Relaxed structures: ThSF2

In ThSF2, every S atom was replaced by O, Se or Te. Each began in the structure of ThSF2, and the atoms and the lattice relaxed within its symmetry.

ThSF2 (Pmmn), relaxed in HSE06 (our DFT code):
{"group": "Pmmn", "origin": 2, "cell": {"a": 4.102, "b": 5.245, "c": 6.005}, "sites": [["F", "4e", 0.25, 0.5156, 0.1076], ["S", "2b", 0.25, 0.75, 0.5675], ["Th", "2a", 0.25, 0.25, 0.7718]]}

ThSF2 (Pmmn), relaxed in MS0 (VASP):
{"group": "Pmmn", "origin": 2, "cell": {"a": 4.105, "b": 5.245, "c": 5.999}, "sites": [["F", "4e", 0.25, 0.5155, 0.1075], ["S", "2b", 0.25, 0.75, 0.5682], ["Th", "2a", 0.25, 0.25, 0.772]]}

ThOF2 (Pmmn), unstable to distortion according to a learned potential, relaxed in HSE06 (our DFT code):
{"group": "Pmmn", "origin": 2, "cell": {"a": 3.875, "b": 4.698, "c": 5.539}, "sites": [["F", "4e", 0.25, 0.002, 0.1268], ["O", "2b", 0.25, 0.75, 0.5462], ["Th", "2a", 0.25, 0.25, 0.7211]]}

ThOF2 (Pmmn), unstable to distortion according to a learned potential, relaxed in MS0 (VASP):
{"group": "Pmmn", "origin": 2, "cell": {"a": 3.884, "b": 4.696, "c": 5.514}, "sites": [["F", "4e", 0.25, 0.0022, 0.1266], ["O", "2b", 0.25, 0.75, 0.5476], ["Th", "2a", 0.25, 0.25, 0.7211]]}

ThSeF2 (Pmmn), relaxed in MS0 (VASP):
{"group": "Pmmn", "origin": 2, "cell": {"a": 4.143, "b": 5.437, "c": 6.133}, "sites": [["F", "4e", 0.25, 0.5222, 0.1032], ["Se", "2b", 0.25, 0.75, 0.572], ["Th", "2a", 0.25, 0.25, 0.7848]]}

ThTeF2 (Pmmn), relaxed in MS0 (VASP):
{"group": "Pmmn", "origin": 2, "cell": {"a": 4.192, "b": 5.755, "c": 6.419}, "sites": [["F", "4e", 0.25, 0.5336, 0.0956], ["Te", "2b", 0.25, 0.75, 0.5739], ["Th", "2a", 0.25, 0.25, 0.8078]]}

ThSeF2 (Pmmn), held on the lattice of ThSF2, relaxed in HSE06 (our DFT code):
{"group": "Pmmn", "origin": 2, "cell": {"a": 4.102, "b": 5.245, "c": 6.005}, "sites": [["F", "4e", 0.25, 0.5171, 0.1073], ["Se", "2b", 0.25, 0.75, 0.5734], ["Th", "2a", 0.25, 0.25, 0.7828]]}

ThSeF2 (Pmmn), held on the lattice of ThSF2, relaxed in MS0 (VASP):
{"group": "Pmmn", "origin": 2, "cell": {"a": 4.105, "b": 5.245, "c": 5.999}, "sites": [["F", "4e", 0.25, 0.5169, 0.1074], ["Se", "2b", 0.25, 0.75, 0.5736], ["Th", "2a", 0.25, 0.25, 0.7829]]}
